Tetragonal Sr4SbTe2Cl from first principles

The starting structure is a calculated one from the Alexandria database (agm004850961).

We optimised the atoms and lattice with plane-wave HSE06 in VASP, keeping the symmetry. We then ran mBEEF (VASP) on the result. For comparison we relaxed it with r2SCAN (VASP) and the machine-learned potential SevenNet-0.

Computing times, on virtual CPUs of a shared Intel Xeon server
Method | k-points | One run
HSE06 (VASP) | 2×2×2 | 9.2 min on 1 CPU
r2SCAN (VASP) | 5×5×5 | 3 min on 2 CPUs
mBEEF (VASP) | 5×5×5 | 7.7 min on 1 CPU
SevenNet-0 | n/a | under 1 s on 1 CPU
One run is the wall time to compute the 8-atom cell from scratch, at fixed geometry with those k-points, plus any analysis of its bands, orbitals and charges, which differs between methods. Semilocal runs correct the energies, forces and stresses of HSE06 (VASP) for a coarse k-mesh, and a single run's time leaves them out.

Spin-orbit coupling is left out of the properties listed below, though the crystal holds Sb and Te. mBEEF is a meta-GGA that was fitted to molecules, solids and adsorption together. mBEEF typically makes a semiconductor's gap 0.5 eV too narrow. The HSE06 k-mesh is coarse, which can put its gap about 0.1 eV off.

Band gap (eV): HSE06 gives 1.78, r2SCAN gives 1.43, mBEEF gives 1.70
Formation energy (eV/atom): HSE06 gives −1.825, r2SCAN gives −1.933, SevenNet-0 gives −1.654
Volume per atom (Å³): HSE06 gives 36.39, r2SCAN gives 36.47, SevenNet-0 gives 36.97
Bulk modulus (GPa): SevenNet-0 gives 36
Harmonic-mean hole mass (m_e): r2SCAN gives 0.49, mBEEF gives 0.55
Shear modulus (GPa): SevenNet-0 gives 15
Debye temperature from elasticity (K): SevenNet-0 gives 186
Highest TO phonon at Γ (cm⁻¹): SevenNet-0 gives 134

In HSE06 the gap is nearly direct; the valence edge is mainly Sb p; the conduction edge is mainly Sr d. PBEsol in the program GPAW disagrees on the band gap, giving 0.97 eV.

At 0 K, PBEsol in the program GPAW finds no imaginary vibration at the zone centre, though SevenNet-0 finds it unstable, with imaginary vibration at the zone centre (down to 43i cm⁻¹).

Tetragonal, I4/mmm (No. 139), with a = 6.596 Å, c = 13.384 Å
Cl 2b (0, 0, 1/2)
Sr 4c (0, 1/2, 0), 4e (0, 0, 0.2413)
Sb 2a (0, 0, 0)
Te 4d (0, 1/2, 1/4)